Orthorhombic HfTaZn from first principles

HfTaZn was modelled from HfTaGa (Ima2) by replacing Ga by Zn.

The geometry is from r2SCAN (500 eV cutoff) under symmetry constraints. Values from the hybrid HSE06 follow a separate relaxation.

Computing times, on virtual CPUs of a shared AMD EPYC server
Method | k-points | One run
r2SCAN | 8×8×8 | 75 s on 1 CPU
r2SCAN+D3(BJ)-ATM+SOC | 8×8×8 | 2.1 min on 2 CPUs
HSE06 | 7×7×7 | 84 s on 6 CPUs
One run is the wall time to compute the 6-atom cell from scratch, at fixed geometry with those k-points, plus any analysis of its bands, orbitals and charges, which differs between methods.

The plasma energy is the unscreened one, from the bands' slopes on the Fermi surface, which was sampled on a fine grid of its own, and not on the k-mesh. It is not the plasmon's energy, which is shifted by transitions between bands. Among metals that have been measured, Drude fits to optical data mostly come within 10% of such values for simple and noble metals. They are up to about 40% lower for transition metals and their compounds, and lower still for strongly correlated ones. The mean over directions is a root mean square. Spin-orbit coupling can matter with Hf and Ta: in tests on metals with 5d elements, it lowered the plasma energy by 5% typically and 17% at most. The resistivity is only the part that phonons cause in a perfect, ordered crystal, by the Boltzmann equation with harmonic phonons and no thermal expansion. In tests, half of 74 compounds measured 1.1 to 2 times r2SCAN's value, or 1.2 to 2.1 times PBEsol's, in part from their defects. A quarter measured more, carbides often several times as much, and a few about a third less than was computed. Spin-orbit coupling is left out, and can matter with Hf or Ta: in tests with Ta, W, Re, Ir and Pt, leaving it out put the resistivity 4 to 36% low. The mean over directions is the inverse of the mean conductivity, and is near a polycrystal's value. HSE06 tends to make a metal's bands too wide and its moments too large, so a GGA is often nearer to measurement.

The crystal is orthorhombic (Ima2). Its primitive cell in JSON:
{"lattice_angstrom": [[-2.4726, 3.2729, 3.2912], [2.4726, -3.2729, 3.2912], [2.4726, 3.2729, -3.2912]], "species": ["Zn", "Zn", "Hf", "Hf", "Ta", "Ta"], "fractional": [[0.6526, 0.6526, 0.0], [0.6526, 0.1526, 0.5], [0.8426, 0.2497, 0.0928], [0.1569, 0.7497, 0.9072], [0.1613, 0.0568, 0.6045], [0.4522, 0.5568, 0.3955]]}

At 0 K, r2SCAN finds no imaginary vibration in a supercell of 48 atoms, though the machine-learned potential MACE-MPA-0 finds almost no stiffness against one strain.

Property | Method and value
Formation energy (eV/atom) | r2SCAN gives −0.055, HSE06 gives −0.006
Volume per atom (Å³) | r2SCAN gives 17.76, HSE06 gives 18.05
Resistivity from phonons at 300 K (mean over directions), in μΩ cm | r2SCAN gives 53.9
Drude plasma energy (mean over directions), in eV | r2SCAN gives 3.40

It has no band gap in r2SCAN, and the states at the Fermi level are mainly Hf d and Ta d. It has none in HSE06 either.